Relaxed structures: Al2AsSb

In Al2AsSb, every Sb atom was replaced by P or Bi. Each began in the structure of Al2AsSb, and the atoms and the lattice relaxed within its symmetry.

Al2AsSb (C222), relaxed in r2SCAN (our DFT code):
{"group": "C222", "cell": {"a": 5.933, "b": 17.732, "c": 5.927}, "sites": [["Al", "4k", 0.25, 0.25, 0.7806], ["Al", "8l", 0.2289, 0.0834, 0.2558], ["As", "2d", 0, 0, 0.5], ["As", "4g", 0, 0.1647, 0], ["Sb", "2b", 0, 0.5, 0], ["Sb", "4h", 0, 0.331, 0.5]]}

Al2AsSb (C222), relaxed in optB88-vdW (VASP):
{"group": "C222", "cell": {"a": 5.98, "b": 17.866, "c": 5.974}, "sites": [["Al", "4k", 0.25, 0.25, 0.7809], ["Al", "8l", 0.2293, 0.0834, 0.2561], ["As", "2d", 0, 0, 0.5], ["As", "4g", 0, 0.1645, 0], ["Sb", "2b", 0, 0.5, 0], ["Sb", "4h", 0, 0.3308, 0.5]]}

Al2AsSb (C222), relaxed in revTPSS (VASP):
{"group": "C222", "cell": {"a": 5.938, "b": 17.738, "c": 5.932}, "sites": [["Al", "4k", 0.25, 0.25, 0.7826], ["Al", "8l", 0.2288, 0.0835, 0.2566], ["As", "2d", 0, 0, 0.5], ["As", "4g", 0, 0.1643, 0], ["Sb", "2b", 0, 0.5, 0], ["Sb", "4h", 0, 0.3304, 0.5]]}

Al2AsP (C222), relaxed in PBEsol (our DFT code):
{"group": "C222", "cell": {"a": 5.572, "b": 16.703, "c": 5.571}, "sites": [["Al", "4k", 0.25, 0.25, 0.7361], ["Al", "8l", 0.2407, 0.4166, 0.2473], ["As", "2d", 0, 0, 0.5], ["As", "4g", 0, 0.1678, 0], ["P", "2b", 0, 0.5, 0], ["P", "4h", 0, 0.3343, 0.5]]}

Al2AsP (C222), relaxed in revTPSS (VASP):
{"group": "C222", "cell": {"a": 5.583, "b": 16.735, "c": 5.582}, "sites": [["Al", "4k", 0.25, 0.25, 0.7359], ["Al", "8l", 0.2406, 0.4166, 0.2472], ["As", "2d", 0, 0, 0.5], ["As", "4g", 0, 0.1678, 0], ["P", "2b", 0, 0.5, 0], ["P", "4h", 0, 0.3343, 0.5]]}

Al2AsBi (C222), relaxed in PBEsol (our DFT code):
{"group": "C222", "cell": {"a": 6.019, "b": 17.897, "c": 6.006}, "sites": [["Al", "4k", 0.25, 0.25, 0.794], ["Al", "8l", 0.2222, 0.0836, 0.259], ["As", "2d", 0, 0, 0.5], ["As", "4g", 0, 0.1634, 0], ["Bi", "2b", 0, 0.5, 0], ["Bi", "4h", 0, 0.3291, 0.5]]}

Al2AsBi (C222), relaxed in optB88-vdW (VASP):
{"group": "C222", "cell": {"a": 6.077, "b": 18.065, "c": 6.062}, "sites": [["Al", "4k", 0.25, 0.25, 0.792], ["Al", "8l", 0.2227, 0.0835, 0.2585], ["As", "2d", 0, 0, 0.5], ["As", "4g", 0, 0.1637, 0], ["Bi", "2b", 0, 0.5, 0], ["Bi", "4h", 0, 0.3296, 0.5]]}

Al2AsBi (C222), relaxed in revTPSS (VASP):
{"group": "C222", "cell": {"a": 6.029, "b": 17.923, "c": 6.017}, "sites": [["Al", "4k", 0.25, 0.25, 0.795], ["Al", "8l", 0.2221, 0.0836, 0.2594], ["As", "2d", 0, 0, 0.5], ["As", "4g", 0, 0.1633, 0], ["Bi", "2b", 0, 0.5, 0], ["Bi", "4h", 0, 0.3289, 0.5]]}

Al2AsBi (C222), held on the lattice of Al2AsSb, relaxed in r2SCAN (our DFT code):
{"group": "C222", "cell": {"a": 5.933, "b": 17.732, "c": 5.927}, "sites": [["Al", "4k", 0.25, 0.25, 0.7934], ["Al", "8l", 0.2221, 0.0835, 0.2586], ["As", "2d", 0, 0, 0.5], ["As", "4g", 0, 0.1635, 0], ["Bi", "2b", 0, 0.5, 0], ["Bi", "4h", 0, 0.3294, 0.5]]}

Al2AsBi (C222), held on the lattice of Al2AsSb, relaxed in PBEsol (our DFT code):
{"group": "C222", "cell": {"a": 5.921, "b": 17.691, "c": 5.915}, "sites": [["Al", "4k", 0.25, 0.25, 0.7964], ["Al", "8l", 0.2226, 0.0836, 0.2599], ["As", "2d", 0, 0, 0.5], ["As", "4g", 0, 0.1628, 0], ["Bi", "2b", 0, 0.5, 0], ["Bi", "4h", 0, 0.3284, 0.5]]}

Al2AsBi (C222), held on the lattice of Al2AsSb, relaxed in revTPSS (VASP):
{"group": "C222", "cell": {"a": 5.938, "b": 17.737, "c": 5.932}, "sites": [["Al", "4k", 0.25, 0.25, 0.7973], ["Al", "8l", 0.2225, 0.0836, 0.2603], ["As", "2d", 0, 0, 0.5], ["As", "4g", 0, 0.1627, 0], ["Bi", "2b", 0, 0.5, 0], ["Bi", "4h", 0, 0.3282, 0.5]]}
